MnFe2Co2 (Fmmm)

The starting structure is that of MnFe4 (Fmmm), with 1/2 of the Fe replaced by Co in one ordered arrangement.

VASP relaxed the cell in PBE, with PBE PAW potentials (Mn_pv, Fe, Co), a 500 eV cutoff, Gaussian smearing of 0.1 eV. That geometry also served for r2SCAN (VASP).

Computing times, on virtual CPUs of a shared server
Method | k-points | One run
PBE (VASP) | 16×16×16 | 3.8 min on 16 CPUs
r2SCAN (VASP) | 16×16×16 | 17 min on 16 CPUs
One run is the wall time to compute the 5-atom cell from scratch, at fixed geometry with those k-points, plus any analysis of its bands, orbitals and charges, which differs between methods.

The density of states is a broadened average over interpolated bands, and can be 20% or more from the value at the Fermi level itself. The formation energy's elemental references include antiferromagnetic fcc Mn. The spins were started parallel, and another order may lie lower. The k-mesh alone can make changes of about 3% in the density of states, so its trend here is hardly resolved.

data_MnFe2Co2
_symmetry_space_group_name_H-M 'Fmmm'
_symmetry_Int_Tables_number 69
_cell_length_a 2.792
_cell_length_b 4.002
_cell_length_c 20.074
_cell_angle_alpha 90
_cell_angle_beta 90
_cell_angle_gamma 90
loop_
_atom_site_label
_atom_site_fract_x
_atom_site_fract_y
_atom_site_fract_z
Mn1 0 0 0
Fe1 0 0 0.3999
Co1 0 0 0.1998

Property | Method and value
Formation energy (eV/atom) | PBE gives 0.064
Spin moment per atom (μB) | PBE gives 1.79, r2SCAN gives 2.39
Volume per atom (Å³) | PBE gives 11.21
Density of states at E_F (states/eV per atom) | PBE gives 1.37, r2SCAN gives 0.74

It has no band gap in PBE, and the states at the Fermi level are mainly Co d, Mn d and Fe d. The machine-learned potential SevenNet-l3i5 has no result, as it relaxes the parent to another structure.

In PBE it is unstable against its elements.